Tetragonal Ta2NiAu from first principles

This crystal was derived from Ti2NiAu (P4mm) by replacing Ti by Ta.

We optimised the atoms and lattice with plane-wave r2SCAN in our DFT code, keeping the symmetry. For comparison we relaxed it with PBEsol (our DFT code).

Computing times, on virtual CPUs of a shared Intel Xeon server
Method | k-points | One run
r2SCAN (our DFT code) | 12×12×7 | 1.7 min on 1 CPU
PBEsol (our DFT code) | 12×12×7 | 59 s on 1 CPU
r2SCAN-L (VASP) | 12×12×7 | not given
revTPSS (VASP) | 12×12×7 | not given
HSE06 (our DFT code) | 10×10×6 | 99 s on 4 CPUs
RPA@r2SCAN (VASP) | n/a | not given
One run is the wall time to compute the 4-atom cell from scratch, at fixed geometry with those k-points, plus any analysis of its bands, orbitals and charges, which differs between methods. The RPA's time for a cell covers about twenty starts of its program, on the primitive cell and several k-meshes, which count as one run.

The properties listed below are for a state with no moment on Ni. The plasma energy is the unscreened one, from the bands' slopes on the Fermi surface, which was sampled on a fine grid of its own, and not on the k-mesh. It is not the plasmon's energy, which is shifted by transitions between bands. Among metals that have been measured, Drude fits to optical data mostly come within 10% of such values for simple and noble metals. They are up to about 40% lower for transition metals and their compounds, and lower still for strongly correlated ones. The mean over directions is a root mean square, and can be far from the value in any one direction: here the values in the basal plane and along c differ by a factor of up to 1.8. Spin-orbit coupling can matter with Au and Ta: in tests on metals with 5d elements, it lowered the plasma energy by 5% typically and 17% at most. The product ρλ of resistivity and mean free path follows from the Fermi surface alone, which was sampled on a fine grid of its own, and not on the k-mesh. It assumes one mean free path λ for all electrons, and gives neither ρ nor λ by itself. The smaller it is, the less resistivity a thin film's or wire's surfaces add. As a guide to real films it is rough: among metals that have been measured, fits to resistivity against thickness match it for some, and are larger for most, at times tenfold. The mean over directions is a harmonic one, and can be far from the value in any one direction: here the values in the basal plane and along c differ by a factor of up to 2.0. Spin-orbit coupling can matter with Au and Ta: in tests on W and Pt, it raised ρλ by 10 to 25%.

The crystal is tetragonal (P4mm). Its primitive cell in POSCAR format:
Ta2NiAu
1.0
3.2427 0 0
0 3.2427 0
0 0 6.0483
Ta Ni Au
2 1 1
Direct
0 0 0.9896
0.5 0.5 0.2824
0 0 0.4882
0.5 0.5 0.7334

At 0 K, the machine-learned potential SevenNet-0 finds it unstable, with imaginary vibration in a supercell of 16 atoms (down to 27i cm⁻¹). The RPA's numerical error is about 5 meV per atom in a crystal with a clear gap and 15 in one without, or at times three times that, so it doesn't resolve smaller differences. Its formation energies count from magnetic elements whose own energies can be 0.1 to 0.2 eV per atom off. In RPA@r2SCAN (VASP), at the r2SCAN geometry, this crystal's formation energy from the elements is −0.139 eV/atom.

Method | Formation energy (eV/atom) | Volume per atom (Å³) | Drude plasma energy (mean over directions), in eV | Resistivity times mean free path, ρλ (mean over directions), in 10⁻¹⁶ Ω m²
r2SCAN | −0.155 | 15.90 | 3.45 | 16.1
PBEsol | −0.172 | 15.66 | 3.46 | 15.4

It has no band gap in r2SCAN, and the states at the Fermi level are mainly Ta d. It has none in HSE06 either.